Orthorhombic HfCoNiSi2 from first principles

This crystal was derived from HfCoNiSi2 (I-4m2; itself made from HfNi2Si2 by substitution) by rearranging the Co and Ni atoms into a pattern of space group F222.

Method
PBE: plane-wave DFT (VASP), gave the structure
PET-OMat-S: machine-learned potential, relaxed for itself

Computing times, on virtual CPUs of a shared server
Method | k-points | One run
PBE (VASP) | 7×7×7 | 2.3 min on 8 CPUs
PET-OMat-S | n/a | under 1 s on 1 CPU
One run is the wall time to compute the 15-atom cell from scratch, at fixed geometry with those k-points, plus any analysis of its bands, orbitals and charges, which differs between methods.

The density of states is a broadened average over interpolated bands, and can be 20% or more from the value at the Fermi level itself. The properties listed below are for a state with no moment on Co or Ni.

Structure
The crystal is orthorhombic, F222 (No. 22), with a = 5.266 Å, b = 9.699 Å, c = 15.850 Å. Its sites are Si 8f (0, 0.381, 0), 16k (0.004, 0.119, 0.8333); Co 8h (1/4, 1/4, 0.5840), 4d (1/4, 1/4, 3/4); Ni 4c (1/4, 1/4, 1/4), 8h (1/4, 1/4, 0.0826); Hf 4a (0, 0, 0), 8g (0, 0, 0.3333).

Properties
Method | Formation energy (eV/atom) | Volume per atom (Å³) | Bulk modulus (GPa) | Density of states within 0.4 eV of E_F (states/eV per atom)
PBE | −0.744 | 13.49 | n/a | 0.65
PET-OMat-S | −0.739 | 13.44 | 179 | n/a

It has no band gap in PBE, and the states at the Fermi level are mainly Co d and Ni d.

Stability
At 0 K, PET-OMat-S finds no imaginary vibration in a supercell of 60 atoms. In PBE another ordering, of space group C2, lies 5 meV/atom lower.